Relaxed structures: Sc2NiAs

Biaxial strain was applied to Sc2NiAs in the (001) plane. Positive strain is tensile. Indices refer to the conventional cell of the ordered crystal (Amm2). The atoms and the rest of the lattice relaxed, so that the only stress is the imposed one.

Sc2NiAs (Amm2), relaxed in SCAN+rVV10 (VASP):
{"group": "Amm2", "cell": {"a": 3.817, "b": 3.694, "c": 9.88}, "sites": [["As", "2b", 0.5, 0, 0.5703], ["Ni", "2a", 0, 0, 0.7284], ["Sc", "2a", 0, 0, 0.9999], ["Sc", "2b", 0.5, 0, 0.2851]]}

Sc2NiAs (Amm2), relaxed in HSE06 (our DFT code):
{"group": "Amm2", "cell": {"a": 3.836, "b": 3.703, "c": 9.942}, "sites": [["As", "2b", 0.5, 0, 0.5705], ["Ni", "2a", 0, 0, 0.7279], ["Sc", "2a", 0, 0, 0.9995], ["Sc", "2b", 0.5, 0, 0.2859]]}

Sc2NiAs (Amm2), relaxed in LDA (SIESTA):
{"group": "Amm2", "cell": {"a": 3.766, "b": 3.612, "c": 9.771}, "sites": [["As", "2b", 0.5, 0, 0.5694], ["Ni", "2a", 0, 0, 0.7309], ["Sc", "2a", 0, 0, 0.9981], ["Sc", "2b", 0.5, 0, 0.2854]]}

Sc2NiAs (Amm2), -1% biaxial strain in the (001) plane, relaxed in r2SCAN (our DFT code):
{"group": "Amm2", "cell": {"a": 3.797, "b": 3.668, "c": 10.008}, "sites": [["As", "2b", 0.5, 0, 0.57], ["Ni", "2a", 0, 0, 0.7295], ["Sc", "2a", 0, 0, 0.9989], ["Sc", "2b", 0.5, 0, 0.2854]]}

Sc2NiAs (Amm2), -1% biaxial strain in the (001) plane, relaxed in PBEsol (our DFT code):
{"group": "Amm2", "cell": {"a": 3.782, "b": 3.616, "c": 9.922}, "sites": [["As", "2b", 0.5, 0, 0.5703], ["Ni", "2a", 0, 0, 0.7279], ["Sc", "2a", 0, 0, 0.9993], ["Sc", "2b", 0.5, 0, 0.2863]]}

Sc2NiAs (Amm2), -1% biaxial strain in the (001) plane, relaxed in SCAN+rVV10 (VASP):
{"group": "Amm2", "cell": {"a": 3.776, "b": 3.658, "c": 9.951}, "sites": [["As", "2b", 0.5, 0, 0.5703], ["Ni", "2a", 0, 0, 0.7293], ["Sc", "2a", 0, 0, 0.9989], ["Sc", "2b", 0.5, 0, 0.2853]]}

Sc2NiAs (Amm2), -1% biaxial strain in the (001) plane, relaxed in HSE06 (our DFT code):
{"group": "Amm2", "cell": {"a": 3.797, "b": 3.666, "c": 10.012}, "sites": [["As", "2b", 0.5, 0, 0.5705], ["Ni", "2a", 0, 0, 0.7284], ["Sc", "2a", 0, 0, 0.9989], ["Sc", "2b", 0.5, 0, 0.2861]]}

Sc2NiAs (Amm2), -2% biaxial strain in the (001) plane, relaxed in r2SCAN (our DFT code):
{"group": "Amm2", "cell": {"a": 3.759, "b": 3.631, "c": 10.082}, "sites": [["As", "2b", 0.5, 0, 0.5701], ["Ni", "2a", 0, 0, 0.73], ["Sc", "2a", 0, 0, 0.9981], ["Sc", "2b", 0.5, 0, 0.2856]]}

Sc2NiAs (Amm2), -2% biaxial strain in the (001) plane, relaxed in PBEsol (our DFT code):
{"group": "Amm2", "cell": {"a": 3.744, "b": 3.579, "c": 9.994}, "sites": [["As", "2b", 0.5, 0, 0.5704], ["Ni", "2a", 0, 0, 0.7284], ["Sc", "2a", 0, 0, 0.9985], ["Sc", "2b", 0.5, 0, 0.2865]]}

Sc2NiAs (Amm2), -2% biaxial strain in the (001) plane, relaxed in SCAN+rVV10 (VASP):
{"group": "Amm2", "cell": {"a": 3.738, "b": 3.621, "c": 10.022}, "sites": [["As", "2b", 0.5, 0, 0.5705], ["Ni", "2a", 0, 0, 0.7299], ["Sc", "2a", 0, 0, 0.9979], ["Sc", "2b", 0.5, 0, 0.2855]]}

Sc2NiAs (Amm2), -2% biaxial strain in the (001) plane, relaxed in HSE06 (our DFT code):
{"group": "Amm2", "cell": {"a": 3.759, "b": 3.629, "c": 10.084}, "sites": [["As", "2b", 0.5, 0, 0.5705], ["Ni", "2a", 0, 0, 0.7288], ["Sc", "2a", 0, 0, 0.9982], ["Sc", "2b", 0.5, 0, 0.2863]]}

Sc2NiAs (Amm2), -3% biaxial strain in the (001) plane, relaxed in r2SCAN (our DFT code):
{"group": "Amm2", "cell": {"a": 3.72, "b": 3.594, "c": 10.158}, "sites": [["As", "2b", 0.5, 0, 0.5704], ["Ni", "2a", 0, 0, 0.7303], ["Sc", "2a", 0, 0, 0.9973], ["Sc", "2b", 0.5, 0, 0.2858]]}

Sc2NiAs (Amm2), -3% biaxial strain in the (001) plane, relaxed in PBEsol (our DFT code):
{"group": "Amm2", "cell": {"a": 3.706, "b": 3.543, "c": 10.071}, "sites": [["As", "2b", 0.5, 0, 0.5707], ["Ni", "2a", 0, 0, 0.7287], ["Sc", "2a", 0, 0, 0.9976], ["Sc", "2b", 0.5, 0, 0.2868]]}

Sc2NiAs (Amm2), -3% biaxial strain in the (001) plane, relaxed in SCAN+rVV10 (VASP):
{"group": "Amm2", "cell": {"a": 3.7, "b": 3.584, "c": 10.094}, "sites": [["As", "2b", 0.5, 0, 0.5707], ["Ni", "2a", 0, 0, 0.7302], ["Sc", "2a", 0, 0, 0.9972], ["Sc", "2b", 0.5, 0, 0.2856]]}

Sc2NiAs (Amm2), -3% biaxial strain in the (001) plane, relaxed in HSE06 (our DFT code):
{"group": "Amm2", "cell": {"a": 3.721, "b": 3.592, "c": 10.159}, "sites": [["As", "2b", 0.5, 0, 0.5707], ["Ni", "2a", 0, 0, 0.7291], ["Sc", "2a", 0, 0, 0.9975], ["Sc", "2b", 0.5, 0, 0.2865]]}

Sc2NiAs (Amm2), -3% biaxial strain in the (001) plane, relaxed in LDA (SIESTA):
{"group": "Amm2", "cell": {"a": 3.654, "b": 3.504, "c": 9.993}, "sites": [["As", "2b", 0.5, 0, 0.5699], ["Ni", "2a", 0, 0, 0.732], ["Sc", "2a", 0, 0, 0.9958], ["Sc", "2b", 0.5, 0, 0.2861]]}

Sc2NiAs (Amm2), -3% biaxial strain in the (001) plane, other dimensions held, relaxed in r2SCAN (our DFT code):
{"group": "Amm2", "cell": {"a": 3.72, "b": 3.594, "c": 9.938}, "sites": [["As", "2b", 0.5, 0, 0.5697], ["Ni", "2a", 0, 0, 0.73], ["Sc", "2a", 0, 0, 0.9978], ["Sc", "2b", 0.5, 0, 0.2862]]}

Sc2NiAs (Amm2), -3% biaxial strain in the (001) plane, other dimensions held, relaxed in PBEsol (our DFT code):
{"group": "Amm2", "cell": {"a": 3.706, "b": 3.543, "c": 9.853}, "sites": [["As", "2b", 0.5, 0, 0.5699], ["Ni", "2a", 0, 0, 0.7287], ["Sc", "2a", 0, 0, 0.998], ["Sc", "2b", 0.5, 0, 0.2871]]}

Sc2NiAs (Amm2), -3% biaxial strain in the (001) plane, other dimensions held, relaxed in SCAN+rVV10 (VASP):
{"group": "Amm2", "cell": {"a": 3.7, "b": 3.584, "c": 9.879}, "sites": [["As", "2b", 0.5, 0, 0.5702], ["Ni", "2a", 0, 0, 0.729], ["Sc", "2a", 0, 0, 0.9978], ["Sc", "2b", 0.5, 0, 0.2867]]}

Sc2NiAs (Amm2), -3% biaxial strain in the (001) plane, other dimensions held, relaxed in HSE06 (our DFT code):
{"group": "Amm2", "cell": {"a": 3.721, "b": 3.592, "c": 9.942}, "sites": [["As", "2b", 0.5, 0, 0.5701], ["Ni", "2a", 0, 0, 0.729], ["Sc", "2a", 0, 0, 0.9978], ["Sc", "2b", 0.5, 0, 0.2868]]}
